Computed properties of ZrCoSi (P4/nmm)

The starting structure is a calculated one from the Alexandria database (agm002317095).

Our DFT code relaxed the cell in r2SCAN, with our DFT code's soft PAW datasets, plane waves to 500 eV, Gaussian smearing of 0.1 eV. That geometry also served for the hybrid HSE06 (our DFT code). A copy was also relaxed with PBEsol (our DFT code) and the machine-learned potential MACE-MPA-0.

Computing times, on virtual CPUs of a shared AMD EPYC server
Method | k-points | One run
r2SCAN (our DFT code) | 10×10×6 | 52 s on 1 CPU
r2SCAN (VASP) | 10×10×6 | not given
PBEsol (our DFT code) | 10×10×6 | 32 s on 1 CPU
v2-sregTM (VASP) | 10×10×6 | not given
r2SCAN+rVV10 (our DFT code) | 10×10×6 | 25 s on 1 CPU
HSE06 (our DFT code) | 10×10×6 | 47 s on 6 CPUs
MACE-MPA-0 | n/a | under 1 s on 1 CPU
PBEsol+DMFT (w2dynamics) | 10×10×6 | not given
One run is the wall time to compute the 6-atom cell from scratch, at fixed geometry with those k-points, plus any analysis of its bands, orbitals and charges, which differs between methods. DMFT's k-points and times are for primitive cells, which can have fewer atoms, and one run covers its bands and all the iterations of its loop.

The properties listed below are for a state with no moment on Co. HSE06 tends to make a metal's bands too wide and its moments too large, so a GGA is often nearer to measurement. The density of states is a broadened average over interpolated bands, and can be 20% or more from the value at the Fermi level itself.

{"space_group": "P4/nmm (No. 129, origin choice 1)", "abc_angstrom": [3.738, 3.738, 6.399], "angles": [90, 90, 90], "sites": [["Si", "2c", 0, 0.5, 0.2134], ["Co", "2a", 0, 0, 0], ["Zr", "2c", 0.5, 0, 0.3295]]}

At 0 K, PBEsol finds no imaginary vibration at the zone centre.

Property | r2SCAN | HSE06 | PBEsol | MACE-MPA-0
Formation energy (eV/atom) | −0.815 | n/a | −0.918 | −0.882
Volume per atom (Å³) | 14.90 | n/a | 14.63 | 15.07
Bulk modulus (GPa) | n/a | n/a | 176 | 172
Density of states at E_F (states/eV per atom) | 0.73 | 0.55 | 0.84 | n/a
Shear modulus (GPa) | n/a | n/a | 102 | 99
Debye temperature from elasticity (K) | n/a | n/a | 526 | 522
Highest phonon at Γ (cm⁻¹) | n/a | n/a | 407 | 379

It has no band gap in r2SCAN, and the states at the Fermi level are mainly Zr d and Co d. It has none in HSE06 either. Dynamical mean-field theory (PBEsol+DMFT in w2dynamics; U = 7.3 eV and J = 0.88 eV on Co d) describes the paramagnet at 600 K. Such results depend on U and J. The paramagnet is a Fermi liquid. It has a mass enhancement of 1.2 and no large unscreened d moment.